Computed properties of Sr2Ag3Au3Ga8 (Immm)

Sr2Ag3Au3Ga8 was derived from SrAg3Ga4 (P4/mmm) by replacing 50% of the Ag by Au in an ordered pattern.

PBEsol: plane-wave DFT (VASP), gave the structure
MACE-MPA-0: machine-learned potential, relaxed for itself

Computing times, on virtual CPUs of a shared Intel Xeon server
Method | k-points | One run
PBEsol (VASP) | 6×6×6 | not given
r2SCAN (GPAW) | 6×6×6 | 16 min on 8 CPUs
mBEEF (VASP) | 6×6×6 | not given
MACE-MPA-0 | n/a | under 1 s on 1 CPU
One run is the wall time to compute the 16-atom cell from scratch, at fixed geometry with those k-points, plus any analysis of its bands, orbitals and charges, which differs between methods.

The density of states is a broadened average over interpolated bands, and can be 20% or more from the value at the Fermi level itself.

Method | Formation energy (eV/atom) | Volume per atom (Å³) | Bulk modulus (GPa) | Density of states within 0.4 eV of E_F (states/eV per atom)
PBEsol | −0.327 | 20.39 | n/a | 0.37
MACE-MPA-0 | −0.327 | 21.70 | 57 | n/a

It has no band gap in PBEsol.

At 0 K, MACE-MPA-0 finds a vibration that is very soft or unstable.

The crystal is orthorhombic (Immm). Its primitive cell in POSCAR format:
Sr2Ag3Au3Ga8
1.0
-4.3609 4.3609 0
-4.3485 -4.3485 0
4.3547 -0.0062 8.6018
Ga Sr Ag Au
8 2 3 3
Direct
0.4142 0.9135 0.3287
0.9145 0.4152 0.3287
0.5855 0.0848 0.6713
0.0858 0.5865 0.6713
0.9145 0.9135 0.3287
0.4142 0.4152 0.3287
0.0858 0.0848 0.6713
0.5855 0.5865 0.6713
0.0013 0.0013 0.0025
0.4987 0.4987 0.9975
0.25 0.25 0.5
0.5786 0.0786 0.1572
0.9214 0.4214 0.8428
0.75 0.75 0.5
0.0795 0.5795 0.1591
0.4205 0.9205 0.8409